Relaxed structures: WGeSi

Biaxial strain was applied to WGeSi in the (001) plane. Positive strain is tensile. Indices refer to the conventional cell of the ordered crystal (Cmmm). On the tetragonal axes of the simpler crystal in which Si and Ge aren't told apart, (001) is of the type {110}. The atoms and the rest of the lattice relaxed, so that the only stress is the imposed one.

WGeSi (Cmmm), -2.4% biaxial strain in the (001) plane, relaxed in PBE (VASP):
{"group": "Cmmm", "cell": {"a": 4.542, "b": 7.882, "c": 4.689}, "sites": [["Ge", "4i", 0, 0.3334, 0], ["Si", "4j", 0, 0.1625, 0.5], ["W", "2a", 0, 0, 0], ["W", "2c", 0, 0.5, 0.5]]}

WGeSi (Cmmm), -1.2% biaxial strain in the (001) plane, relaxed in PBE (VASP):
{"group": "Cmmm", "cell": {"a": 4.598, "b": 7.978, "c": 4.668}, "sites": [["Ge", "4i", 0, 0.3336, 0], ["Si", "4j", 0, 0.1619, 0.5], ["W", "2a", 0, 0, 0], ["W", "2c", 0, 0.5, 0.5]]}

WGeSi (Cmmm), +1.2% biaxial strain in the (001) plane, relaxed in PBE (VASP):
{"group": "Cmmm", "cell": {"a": 4.71, "b": 8.172, "c": 4.63}, "sites": [["Ge", "4i", 0, 0.334, 0], ["Si", "4j", 0, 0.1605, 0.5], ["W", "2a", 0, 0, 0], ["W", "2c", 0, 0.5, 0.5]]}

WGeSi (Cmmm), +2.4% biaxial strain in the (001) plane, relaxed in PBE (VASP):
{"group": "Cmmm", "cell": {"a": 4.766, "b": 8.269, "c": 4.611}, "sites": [["Ge", "4i", 0, 0.3343, 0], ["Si", "4j", 0, 0.1596, 0.5], ["W", "2a", 0, 0, 0], ["W", "2c", 0, 0.5, 0.5]]}

WGeSi (Cmmm), +2.4% biaxial strain in the (001) plane, other dimensions held, relaxed in PBE (VASP):
{"group": "Cmmm", "cell": {"a": 4.766, "b": 8.269, "c": 4.649}, "sites": [["Ge", "4i", 0, 0.3345, 0], ["Si", "4j", 0, 0.1595, 0.5], ["W", "2a", 0, 0, 0], ["W", "2c", 0, 0.5, 0.5]]}
